Relaxed structures: MnCo2Ge

The amount of Cd in MnCo2Ge was varied, by putting it in place of one Mn atom in cells of 32 and 16 atoms. In each cell the atoms and the lattice relaxed.

Cd substituting for Mn in MnCo2Ge (Fm-3m), 12.5% Cd, spin-polarized, relaxed in PBEsol:
{"group": "Fm-3m", "cell": {"a": 11.368}, "sites": [["Cd", "4a", 0, 0, 0], ["Co", "32f", 0.125, 0.125, 0.375], ["Co", "32f", 0.1289, 0.1289, 0.1289], ["Ge", "8c", 0.25, 0.25, 0.25], ["Ge", "24e", 0, 0, 0.253], ["Mn", "4b", 0, 0, 0.5], ["Mn", "24d", 0, 0.25, 0.25]]}

Cd substituting for Mn in MnCo2Ge (Fm-3m), 25% Cd, spin-polarized, relaxed in PBEsol:
{"group": "Pm-3m", "cell": {"a": 5.714}, "sites": [["Cd", "1a", 0, 0, 0], ["Co", "8g", 0.2579, 0.2579, 0.2579], ["Ge", "1b", 0.5, 0.5, 0.5], ["Ge", "3d", 0, 0, 0.5], ["Mn", "3c", 0, 0.5, 0.5]]}
